Relaxed structures: SnGeSi2O8

In SnGeSi2O8, every Ge atom was replaced by Hf or Pb. Each began in the structure of SnGeSi2O8, and the atoms and the lattice relaxed within its symmetry.

SnGeSi2O8 (P2/m), relaxed in r2SCAN (our DFT code):
{"group": "P2/m", "cell": {"a": 4.375, "b": 2.856, "c": 8.809, "beta": 90.9}, "sites": [["Ge", "1a", 0, 0, 0], ["O", "2m", 0.314, 0, 0.8514], ["O", "2m", 0.318, 0, 0.3284], ["O", "2n", 0.2007, 0.5, 0.0983], ["O", "2n", 0.225, 0.5, 0.6128], ["Si", "2n", 0.4985, 0.5, 0.2387], ["Sn", "1c", 0, 0, 0.5]]}

SnGeSi2O8 (P2/m), relaxed in SOGGA (VASP):
{"group": "P2/m", "cell": {"a": 4.381, "b": 2.865, "c": 8.824, "beta": 90.84}, "sites": [["Ge", "1a", 0, 0, 0], ["O", "2m", 0.3143, 0, 0.8514], ["O", "2m", 0.3177, 0, 0.3279], ["O", "2n", 0.2006, 0.5, 0.0981], ["O", "2n", 0.2257, 0.5, 0.6127], ["Si", "2n", 0.4983, 0.5, 0.2384], ["Sn", "1c", 0, 0, 0.5]]}

SnGeSi2O8 (P2/m), relaxed in BLYP (VASP):
{"group": "P2/m", "cell": {"a": 4.48, "b": 2.92, "c": 9.005, "beta": 91.08}, "sites": [["Ge", "1a", 0, 0, 0], ["O", "2m", 0.3163, 0, 0.85], ["O", "2m", 0.321, 0, 0.3283], ["O", "2n", 0.2014, 0.5, 0.099], ["O", "2n", 0.224, 0.5, 0.6126], ["Si", "2n", 0.4988, 0.5, 0.2393], ["Sn", "1c", 0, 0, 0.5]]}

SnGeSi2O8 (P2/m), relaxed in r2SCAN+rVV10 (our DFT code):
{"group": "P2/m", "cell": {"a": 4.365, "b": 2.854, "c": 8.788, "beta": 90.87}, "sites": [["Ge", "1a", 0, 0, 0], ["O", "2m", 0.3139, 0, 0.8517], ["O", "2m", 0.3177, 0, 0.3286], ["O", "2n", 0.2007, 0.5, 0.0984], ["O", "2n", 0.2251, 0.5, 0.613], ["Si", "2n", 0.4984, 0.5, 0.2386], ["Sn", "1c", 0, 0, 0.5]]}

SnHfSi2O8 (P2/m), relaxed in PBEsol (our DFT code):
{"group": "P2/m", "cell": {"a": 4.519, "b": 2.95, "c": 9.036, "beta": 91.48}, "sites": [["Hf", "1a", 0, 0, 0], ["O", "2m", 0.3212, 0, 0.8369], ["O", "2m", 0.324, 0, 0.3412], ["O", "2n", 0.2172, 0.5, 0.6101], ["O", "2n", 0.2226, 0.5, 0.1109], ["Si", "2n", 0.4995, 0.5, 0.7478], ["Sn", "1c", 0, 0, 0.5]]}

SnHfSi2O8 (P2/m), relaxed in SOGGA (VASP):
{"group": "P2/m", "cell": {"a": 4.51, "b": 2.946, "c": 9.017, "beta": 91.45}, "sites": [["Hf", "1a", 0, 0, 0], ["O", "2m", 0.3209, 0, 0.8376], ["O", "2m", 0.3238, 0, 0.3407], ["O", "2n", 0.2175, 0.5, 0.6104], ["O", "2n", 0.2217, 0.5, 0.1103], ["Si", "2n", 0.4997, 0.5, 0.7484], ["Sn", "1c", 0, 0, 0.5]]}

SnHfSi2O8 (P2/m), relaxed in BLYP (VASP):
{"group": "P2/m", "cell": {"a": 4.592, "b": 3.005, "c": 9.182, "beta": 91.77}, "sites": [["Hf", "1a", 0, 0, 0], ["O", "2m", 0.3214, 0, 0.8379], ["O", "2m", 0.3241, 0, 0.3396], ["O", "2n", 0.2185, 0.5, 0.6104], ["O", "2n", 0.2212, 0.5, 0.11], ["Si", "2n", 0.4999, 0.5, 0.2511], ["Sn", "1c", 0, 0, 0.5]]}

SnHfSi2O8 (P2/m), relaxed in r2SCAN+rVV10 (our DFT code):
{"group": "P2/m", "cell": {"a": 4.501, "b": 2.945, "c": 9.0, "beta": 91.57}, "sites": [["Hf", "1a", 0, 0, 0], ["O", "2m", 0.3212, 0, 0.8365], ["O", "2m", 0.3232, 0, 0.3418], ["O", "2n", 0.2177, 0.5, 0.6098], ["O", "2n", 0.2236, 0.5, 0.1117], ["Si", "2n", 0.4994, 0.5, 0.7473], ["Sn", "1c", 0, 0, 0.5]]}

SnPbSi2O8 (P2/m), relaxed in PBEsol (our DFT code):
{"group": "P2/m", "cell": {"a": 4.548, "b": 2.988, "c": 9.141, "beta": 91.43}, "sites": [["O", "2m", 0.3236, 0, 0.8282], ["O", "2m", 0.3255, 0, 0.3439], ["O", "2n", 0.2175, 0.5, 0.6063], ["O", "2n", 0.2344, 0.5, 0.117], ["Pb", "1a", 0, 0, 0], ["Si", "2n", 0.4968, 0.5, 0.7427], ["Sn", "1c", 0, 0, 0.5]]}

SnPbSi2O8 (P2/m), relaxed in SOGGA (VASP):
{"group": "P2/m", "cell": {"a": 4.542, "b": 2.985, "c": 9.135, "beta": 91.39}, "sites": [["O", "2m", 0.3229, 0, 0.8281], ["O", "2m", 0.3252, 0, 0.3436], ["O", "2n", 0.2181, 0.5, 0.6061], ["O", "2n", 0.2349, 0.5, 0.1166], ["Pb", "1a", 0, 0, 0], ["Si", "2n", 0.4968, 0.5, 0.7428], ["Sn", "1c", 0, 0, 0.5]]}

SnPbSi2O8 (P2/m), relaxed in BLYP (VASP):
{"group": "P2/m", "cell": {"a": 4.638, "b": 3.055, "c": 9.345, "beta": 91.69}, "sites": [["O", "2m", 0.3227, 0, 0.8255], ["O", "2m", 0.3259, 0, 0.3438], ["O", "2n", 0.2184, 0.5, 0.6056], ["O", "2n", 0.2405, 0.5, 0.1175], ["Pb", "1a", 0, 0, 0], ["Si", "2n", 0.4959, 0.5, 0.7418], ["Sn", "1c", 0, 0, 0.5]]}

SnPbSi2O8 (P2/m), relaxed in r2SCAN+rVV10 (our DFT code):
{"group": "P2/m", "cell": {"a": 4.524, "b": 2.977, "c": 9.096, "beta": 91.47}, "sites": [["O", "2m", 0.3222, 0, 0.8287], ["O", "2m", 0.3246, 0, 0.3441], ["O", "2n", 0.218, 0.5, 0.6063], ["O", "2n", 0.2349, 0.5, 0.117], ["Pb", "1a", 0, 0, 0], ["Si", "2n", 0.4966, 0.5, 0.7428], ["Sn", "1c", 0, 0, 0.5]]}

SnHfSi2O8 (P2/m), held on the lattice of SnGeSi2O8, relaxed in r2SCAN (our DFT code):
{"group": "P2/m", "cell": {"a": 4.376, "b": 2.856, "c": 8.808, "beta": 90.9}, "sites": [["Hf", "1a", 0, 0, 0], ["O", "2m", 0.3105, 0, 0.8317], ["O", "2m", 0.3123, 0, 0.3375], ["O", "2n", 0.2311, 0.5, 0.6048], ["O", "2n", 0.2378, 0.5, 0.1073], ["Si", "2n", 0.499, 0.5, 0.7471], ["Sn", "1c", 0, 0, 0.5]]}

SnHfSi2O8 (P2/m), held on the lattice of SnGeSi2O8, relaxed in PBEsol (our DFT code):
{"group": "P2/m", "cell": {"a": 4.388, "b": 2.866, "c": 8.833, "beta": 90.86}, "sites": [["Hf", "1a", 0, 0, 0], ["O", "2m", 0.3094, 0, 0.8314], ["O", "2m", 0.3113, 0, 0.3363], ["O", "2n", 0.2326, 0.5, 0.6041], ["O", "2n", 0.2383, 0.5, 0.1058], ["Si", "2n", 0.4991, 0.5, 0.7475], ["Sn", "1c", 0, 0, 0.5]]}

SnHfSi2O8 (P2/m), held on the lattice of SnGeSi2O8, relaxed in SOGGA (VASP):
{"group": "P2/m", "cell": {"a": 4.381, "b": 2.865, "c": 8.823, "beta": 90.84}, "sites": [["Hf", "1a", 0, 0, 0], ["O", "2m", 0.3085, 0, 0.8318], ["O", "2m", 0.3102, 0, 0.3354], ["O", "2n", 0.2339, 0.5, 0.6038], ["O", "2n", 0.238, 0.5, 0.1048], ["Si", "2n", 0.4993, 0.5, 0.7481], ["Sn", "1c", 0, 0, 0.5]]}

SnHfSi2O8 (P2/m), held on the lattice of SnGeSi2O8, relaxed in BLYP (VASP):
{"group": "P2/m", "cell": {"a": 4.48, "b": 2.92, "c": 9.006, "beta": 91.08}, "sites": [["Hf", "1a", 0, 0, 0], ["O", "2m", 0.319, 0, 0.8369], ["O", "2m", 0.3215, 0, 0.34], ["O", "2n", 0.2215, 0.5, 0.6104], ["O", "2n", 0.2255, 0.5, 0.1106], ["Si", "2n", 0.4997, 0.5, 0.7484], ["Sn", "1c", 0, 0, 0.5]]}

SnHfSi2O8 (P2/m), held on the lattice of SnGeSi2O8, relaxed in r2SCAN+rVV10 (our DFT code):
{"group": "P2/m", "cell": {"a": 4.365, "b": 2.854, "c": 8.788, "beta": 90.87}, "sites": [["Hf", "1a", 0, 0, 0], ["O", "2m", 0.3071, 0, 0.8301], ["O", "2m", 0.3088, 0, 0.3358], ["O", "2n", 0.2353, 0.5, 0.6028], ["O", "2n", 0.2419, 0.5, 0.1053], ["Si", "2n", 0.4989, 0.5, 0.7471], ["Sn", "1c", 0, 0, 0.5]]}
